Relaxed structures: TaSnS2

Biaxial strain was applied to TaSnS2 in the (0001) plane. Positive strain is tensile. The atoms and the rest of the lattice relaxed, so that the only stress is the imposed one.

TaSnS2 (P63/mmc), relaxed in r2SCAN (VASP):
{"group": "P6_3/mmc", "cell": {"a": 3.327, "c": 17.518}, "sites": [["S", "4e", 0, 0, 0.1613], ["Sn", "2a", 0, 0, 0], ["Ta", "2c", "1/3", "2/3", 0.25]]}

TaSnS2 (P63/mmc), -1% biaxial strain in the (0001) plane, relaxed in r2SCAN (VASP):
{"group": "P6_3/mmc", "cell": {"a": 3.293, "c": 17.566}, "sites": [["S", "4e", 0, 0, 0.1608], ["Sn", "2a", 0, 0, 0], ["Ta", "2c", "1/3", "2/3", 0.25]]}

TaSnS2 (P63/mmc), -1% biaxial strain in the (0001) plane, relaxed in PBEsol (GPAW):
{"group": "P6_3/mmc", "cell": {"a": 3.254, "c": 17.454}, "sites": [["S", "4e", 0, 0, 0.1599], ["Sn", "2a", 0, 0, 0], ["Ta", "2c", "1/3", "2/3", 0.25]]}

TaSnS2 (P63/mmc), +1% biaxial strain in the (0001) plane, relaxed in r2SCAN (VASP):
{"group": "P6_3/mmc", "cell": {"a": 3.36, "c": 17.459}, "sites": [["S", "4e", 0, 0, 0.1618], ["Sn", "2a", 0, 0, 0], ["Ta", "2c", "1/3", "2/3", 0.25]]}

TaSnS2 (P63/mmc), +1% biaxial strain in the (0001) plane, relaxed in PBEsol (GPAW):
{"group": "P6_3/mmc", "cell": {"a": 3.319, "c": 17.351}, "sites": [["S", "4e", 0, 0, 0.1609], ["Sn", "2a", 0, 0, 0], ["Ta", "2c", "1/3", "2/3", 0.25]]}

TaSnS2 (P63/mmc), +2% biaxial strain in the (0001) plane, relaxed in r2SCAN (VASP):
{"group": "P6_3/mmc", "cell": {"a": 3.393, "c": 17.407}, "sites": [["S", "4e", 0, 0, 0.1623], ["Sn", "2a", 0, 0, 0], ["Ta", "2c", "1/3", "2/3", 0.25]]}

TaSnS2 (P63/mmc), +2% biaxial strain in the (0001) plane, relaxed in PBEsol (GPAW):
{"group": "P6_3/mmc", "cell": {"a": 3.352, "c": 17.289}, "sites": [["S", "4e", 0, 0, 0.1614], ["Sn", "2a", 0, 0, 0], ["Ta", "2c", "1/3", "2/3", 0.25]]}

TaSnS2 (P63/mmc), +2% biaxial strain in the (0001) plane, other dimensions held, relaxed in r2SCAN (VASP):
{"group": "P6_3/mmc", "cell": {"a": 3.393, "c": 17.519}, "sites": [["S", "4e", 0, 0, 0.1626], ["Sn", "2a", 0, 0, 0], ["Ta", "2c", "1/3", "2/3", 0.25]]}

TaSnS2 (P63/mmc), +2% biaxial strain in the (0001) plane, other dimensions held, relaxed in PBEsol (GPAW):
{"group": "P6_3/mmc", "cell": {"a": 3.352, "c": 17.412}, "sites": [["S", "4e", 0, 0, 0.1617], ["Sn", "2a", 0, 0, 0], ["Ta", "2c", "1/3", "2/3", 0.25]]}
